Relaxed structures: WGe2

In WGe2, one W atom in 9 was replaced by Zr, Ag or Bi. All runs used one cell of 27 atoms, in which the atoms and the lattice relaxed.

WGe2 (I4/mmm), relaxed in r2SCAN+rVV10:
{"group": "I4/mmm", "cell": {"a": 3.313, "c": 8.165}, "sites": [["Ge", "4e", 0, 0, 0.3375], ["W", "2a", 0, 0, 0]]}

Zr substituting for W in WGe2 (I4/mmm), 1 in 9, relaxed in r2SCAN:
{"group": "I4/mmm", "cell": {"a": 10.024, "c": 8.257}, "sites": [["Ge", "4e", 0, 0, 0.3405], ["Ge", "16m", 0.1702, 0.1702, 0.1633], ["Ge", "16n", 0, 0.3327, 0.3379], ["W", "8h", 0.1674, 0.1674, 0.5], ["W", "8i", 0, 0.3349, 0], ["Zr", "2a", 0, 0, 0]]}

Zr substituting for W in WGe2 (I4/mmm), 1 in 9, relaxed in PBEsol:
{"group": "I4/mmm", "cell": {"a": 9.967, "c": 8.255}, "sites": [["Ge", "4e", 0, 0, 0.3395], ["Ge", "16m", 0.1698, 0.1698, 0.1637], ["Ge", "16n", 0, 0.3327, 0.3374], ["W", "8h", 0.1674, 0.1674, 0.5], ["W", "8i", 0, 0.3349, 0], ["Zr", "2a", 0, 0, 0]]}

Zr substituting for W in WGe2 (I4/mmm), 1 in 9, relaxed in r2SCAN+rVV10:
{"group": "I4/mmm", "cell": {"a": 9.994, "c": 8.236}, "sites": [["Ge", "4e", 0, 0, 0.3402], ["Ge", "16m", 0.1701, 0.1701, 0.1635], ["Ge", "16n", 0, 0.3327, 0.3377], ["W", "8h", 0.1673, 0.1673, 0.5], ["W", "8i", 0, 0.3349, 0], ["Zr", "2a", 0, 0, 0]]}

Ag substituting for W in WGe2 (I4/mmm), 1 in 9, relaxed in r2SCAN:
{"group": "I4/mmm", "cell": {"a": 10.034, "c": 8.249}, "sites": [["Ag", "2a", 0, 0, 0], ["Ge", "4e", 0, 0, 0.3442], ["Ge", "16m", 0.1713, 0.1713, 0.1619], ["Ge", "16n", 0, 0.3326, 0.3366], ["W", "8h", 0.1656, 0.1656, 0.5], ["W", "8i", 0, 0.3361, 0]]}

Ag substituting for W in WGe2 (I4/mmm), 1 in 9, relaxed in PBEsol:
{"group": "I4/mmm", "cell": {"a": 9.974, "c": 8.253}, "sites": [["Ag", "2a", 0, 0, 0], ["Ge", "4e", 0, 0, 0.3434], ["Ge", "16m", 0.1707, 0.1707, 0.1624], ["Ge", "16n", 0, 0.3326, 0.3362], ["W", "8h", 0.1657, 0.1657, 0.5], ["W", "8i", 0, 0.3364, 0]]}

Ag substituting for W in WGe2 (I4/mmm), 1 in 9, relaxed in r2SCAN+rVV10:
{"group": "I4/mmm", "cell": {"a": 10.002, "c": 8.226}, "sites": [["Ag", "2a", 0, 0, 0], ["Ge", "4e", 0, 0, 0.3438], ["Ge", "16m", 0.1711, 0.1711, 0.1621], ["Ge", "16n", 0, 0.3326, 0.3364], ["W", "8h", 0.1656, 0.1656, 0.5], ["W", "8i", 0, 0.3362, 0]]}

Bi substituting for W in WGe2 (I4/mmm), 1 in 9, relaxed in r2SCAN:
{"group": "I4/mmm", "cell": {"a": 10.142, "c": 8.351}, "sites": [["Bi", "2a", 0, 0, 0], ["Ge", "4e", 0, 0, 0.3499], ["Ge", "16m", 0.1763, 0.1763, 0.1657], ["Ge", "16n", 0, 0.3333, 0.3379], ["W", "8h", 0.1664, 0.1664, 0.5], ["W", "8i", 0, 0.3367, 0]]}

Bi substituting for W in WGe2 (I4/mmm), 1 in 9, relaxed in PBEsol:
{"group": "I4/mmm", "cell": {"a": 10.082, "c": 8.346}, "sites": [["Bi", "2a", 0, 0, 0], ["Ge", "4e", 0, 0, 0.3489], ["Ge", "16m", 0.1758, 0.1758, 0.1662], ["Ge", "16n", 0, 0.3332, 0.3375], ["W", "8h", 0.1664, 0.1664, 0.5], ["W", "8i", 0, 0.3365, 0]]}

Bi substituting for W in WGe2 (I4/mmm), 1 in 9, relaxed in r2SCAN+rVV10:
{"group": "I4/mmm", "cell": {"a": 10.108, "c": 8.329}, "sites": [["Bi", "2a", 0, 0, 0], ["Ge", "4e", 0, 0, 0.3495], ["Ge", "16m", 0.1761, 0.1761, 0.166], ["Ge", "16n", 0, 0.3333, 0.3377], ["W", "8h", 0.1664, 0.1664, 0.5], ["W", "8i", 0, 0.3366, 0]]}
